Trigonal Be2Hg5Te7 from first principles

Be2Hg5Te7 was derived from Mg2Hg5Te7 (R3m; itself made from HgTe by substitution) by replacing Mg by Be.

The geometry is from r2SCAN (our DFT code, 500 eV cutoff) under symmetry constraints. Single-point runs followed with the hybrid HSE06 (our DFT code). Values from PBEsol (our DFT code) follow a separate relaxation.

Computing times, on virtual CPUs of a shared AMD EPYC server
Method | k-points | One run
r2SCAN (our DFT code) | 6×6×6 | 2.3 min on 2 CPUs
PBEsol (our DFT code) | 6×6×6 | 3.2 min on 1 CPU
rMS-RPBEl (VASP) | 6×6×6 | not given
HISS (our DFT code) | 4×4×4 | 91 s on 8 CPUs
HSE06 (our DFT code) | 4×4×4 | 2.7 min on 8 CPUs
One run is the wall time to compute the 14-atom cell from scratch, at fixed geometry with those k-points, plus any analysis of its bands, orbitals and charges, which differs between methods. Semilocal runs correct the energies, forces and stresses of HSE06 (our DFT code) for a coarse k-mesh, and a single run's time leaves them out.

Spin-orbit coupling is left out of the properties listed below, though the crystal holds Hg and Te. The HSE06 k-mesh is coarse, which can put its gap about 0.1 eV off.

Property | Method and value
Band gap (eV) | r2SCAN gives 0.00, HSE06 gives 0.37, PBEsol gives 0.00
Formation energy (eV/atom) | r2SCAN gives −0.196, PBEsol gives −0.128
Volume per atom (Å³) | r2SCAN gives 31.78, PBEsol gives 30.90
Bulk modulus (GPa) | PBEsol gives 45
Harmonic-mean electron mass (m_e) | HSE06 gives 0.042
Harmonic-mean hole mass (m_e) | HSE06 gives 0.11

It has no band gap in r2SCAN. The hybrid HISS in our DFT code disagrees on the band gap, giving 0.63 eV.

At 0 K, r2SCAN finds no imaginary vibration at the zone centre.

The crystal is trigonal (R3m). Its primitive cell in extended XYZ format, in Å:
14
Lattice="2.229 3.8608 0 -2.229 3.8608 0 0 -2.5739 25.8518" pbc="T T T"
Be 0 0 21.853
Be 0 2.574 18.712
Te 0 5.148 22.535
Te 0 0 19.414
Te 0 2.574 16.3
Te 0 5.148 12.395
Te 0 0 8.473
Te 0 2.574 4.549
Te 0 5.148 0.626
Hg 0 5.148 25.345
Hg 0 5.148 15.186
Hg 0 0 11.269
Hg 0 2.574 7.346
Hg 0 5.148 3.422

Be has 4 Te at 2.41 to 2.67 Å; Hg has 4 Te at 2.79 to 2.81 Å.